Computed properties of GaAl2C (P63/mmc)

The starting structure is a calculated one from the Alexandria database (agm002139796).

Method
Our DFT code relaxed the cell in r2SCAN, with our DFT code's soft PAW datasets, plane waves to 500 eV, Gaussian smearing of 0.1 eV. That geometry also served for GAM (VASP). A copy was also relaxed with PBEsol (our DFT code) and the machine-learned potential MACE-MPA-0.

Computing times, on virtual CPUs of a shared AMD EPYC server
Method | k-points | One run
r2SCAN (our DFT code) | 14×14×3 | 28 s on 1 CPU
r2SCAN (VASP) | 14×14×3 | not given
PBEsol (our DFT code) | 14×14×3 | 19 s on 1 CPU
GAM (VASP) | 14×14×3 | not given
r2SCAN (our DFT code, second run) | 14×14×3 | 23 s on 1 CPU
HSE06 (our DFT code) | 13×13×3 | 46 s on 4 CPUs
MACE-MPA-0 | n/a | under 1 s on 1 CPU
One run is the wall time to compute the 8-atom cell from scratch, at fixed geometry with those k-points, plus any analysis of its bands, orbitals and charges, which differs between methods.

The formation energy's elemental references include diamond-cubic C. GAM is a nonseparable gradient functional of the Minnesota family, made for molecules, including those with transition metals. The density of states is a broadened average over interpolated bands, and can be 20% or more from the value at the Fermi level itself.

Structure
{"space_group": "P63/mmc (No. 194)", "abc_angstrom": [3.052, 3.052, 13.221], "angles": [90, 90, 120], "sites": [["C", "2a", 0, 0, 0], ["Al", "4f", 0.6667, 0.3333, 0.0784], ["Ga", "2c", 0.3333, 0.6667, 0.25]]}

Properties
Property | Method and value
Formation energy (eV/atom) | r2SCAN gives −0.081, PBEsol gives −0.043, MACE-MPA-0 gives −0.017
Volume per atom (Å³) | r2SCAN gives 13.33, PBEsol gives 13.32, MACE-MPA-0 gives 13.68
Bulk modulus (GPa) | PBEsol gives 110, MACE-MPA-0 gives 85
Density of states at E_F (states/eV per atom) | r2SCAN gives 0.17, PBEsol gives 0.21, GAM gives 0.25
Highest phonon at Γ (cm⁻¹) | PBEsol gives 614, MACE-MPA-0 gives 492

It has no band gap in r2SCAN. It has none in HSE06 either.

Stability
At 0 K, PBEsol finds no imaginary vibration at the zone centre.